Relaxed structures: Ti3VC2N2

Biaxial strain was applied to Ti3VC2N2 in the (001) plane. Positive strain is tensile. Indices refer to the conventional cell of the ordered crystal (Cm). The atoms and the rest of the lattice relaxed, so that the only stress is the imposed one.

Ti3VC2N2 (Cm), -1.2% biaxial strain in the (001) plane, relaxed in PBEsol (Quantum ESPRESSO):
{"group": "Cm", "cell": {"a": 9.783, "b": 2.937, "c": 5.18, "beta": 99.88}, "sites": [["C", "2a", 0.1263, 0, 0.3793], ["C", "2a", 0.1278, 0.5, 0.8715], ["N", "2a", 0.3732, 0.5, 0.6276], ["N", "2a", 0.3745, 0, 0.1224], ["Ti", "2a", 0.0004, 0.5, 0.5036], ["Ti", "2a", 0.0018, 0, 0.0008], ["Ti", "2a", 0.2516, 0.5, 0.2504], ["V", "2a", 0.2444, 0, 0.7443]]}

Ti3VC2N2 (Cm), -2.4% biaxial strain in the (001) plane, relaxed in PBEsol (Quantum ESPRESSO):
{"group": "Cm", "cell": {"a": 9.664, "b": 2.901, "c": 5.217, "beta": 99.92}, "sites": [["C", "2a", 0.1262, 0, 0.379], ["C", "2a", 0.1279, 0.5, 0.8716], ["N", "2a", 0.3731, 0.5, 0.628], ["N", "2a", 0.3745, 0, 0.1224], ["Ti", "2a", 0.0003, 0.5, 0.5048], ["Ti", "2a", 0.0014, 0, 0.0011], ["Ti", "2a", 0.2517, 0.5, 0.2501], ["V", "2a", 0.2448, 0, 0.743]]}

Ti3VC2N2 (Cm), -3.6% biaxial strain in the (001) plane, relaxed in PBEsol (Quantum ESPRESSO):
{"group": "Cm", "cell": {"a": 9.545, "b": 2.865, "c": 5.259, "beta": 100.0}, "sites": [["C", "2a", 0.126, 0, 0.3787], ["C", "2a", 0.1281, 0.5, 0.8719], ["N", "2a", 0.3731, 0.5, 0.6284], ["N", "2a", 0.3745, 0, 0.1223], ["Ti", "2a", 0.0003, 0.5, 0.506], ["Ti", "2a", 0.001, 0, 0.0009], ["Ti", "2a", 0.2519, 0.5, 0.2502], ["V", "2a", 0.2451, 0, 0.7416]]}

Ti3VC2N2 (Cm), -3.6% biaxial strain in the (001) plane, other dimensions held, relaxed in PBEsol (Quantum ESPRESSO):
{"group": "Cm", "cell": {"a": 9.545, "b": 2.865, "c": 5.141, "beta": 99.55}, "sites": [["C", "2a", 0.1261, 0, 0.379], ["C", "2a", 0.1279, 0.5, 0.8718], ["N", "2a", 0.373, 0.5, 0.6283], ["N", "2a", 0.3744, 0, 0.122], ["Ti", "2a", 0.0015, 0, 0.0012], ["Ti", "2a", 0.2516, 0.5, 0.2499], ["Ti", "2a", 0.4999, 0, 0.5045], ["V", "2a", 0.2454, 0, 0.7434]]}
